Relaxed structures: TiRu2Al

In TiRu2Al, every Al atom was replaced by Cu, Ag, In or Ir. Each began in the structure of TiRu2Al, and the atoms and the lattice relaxed within its symmetry.

TiRu2Cu (P4/mmm), relaxed in PBEsol (GPAW):
{"group": "P4/mmm", "cell": {"a": 3.063, "c": 5.683}, "sites": [["Cu", "1b", 0, 0, 0.5], ["Ru", "2h", 0.5, 0.5, 0.2581], ["Ti", "1a", 0, 0, 0]]}

TiRu2Ir (P4/mmm), unstable to distortion according to a learned potential, relaxed in PBEsol (GPAW):
{"group": "P4/mmm", "cell": {"a": 2.721, "c": 7.617}, "sites": [["Ir", "1b", 0, 0, 0.5], ["Ru", "2h", 0.5, 0.5, 0.2563], ["Ti", "1a", 0, 0, 0]]}

TiRu2Ir (P4/mmm), unstable to distortion according to a learned potential, relaxed in r2SCAN (VASP):
{"group": "P4/mmm", "cell": {"a": 2.749, "c": 7.618}, "sites": [["Ir", "1b", 0, 0, 0.5], ["Ru", "2h", 0.5, 0.5, 0.2553], ["Ti", "1a", 0, 0, 0]]}

TiRu2Cu (P4/mmm), held on the lattice of TiRu2Al, relaxed in PBEsol (GPAW):
{"group": "P4/mmm", "cell": {"a": 3.021, "c": 6.002}, "sites": [["Cu", "1b", 0, 0, 0.5], ["Ru", "2h", 0.5, 0.5, 0.2532], ["Ti", "1a", 0, 0, 0]]}
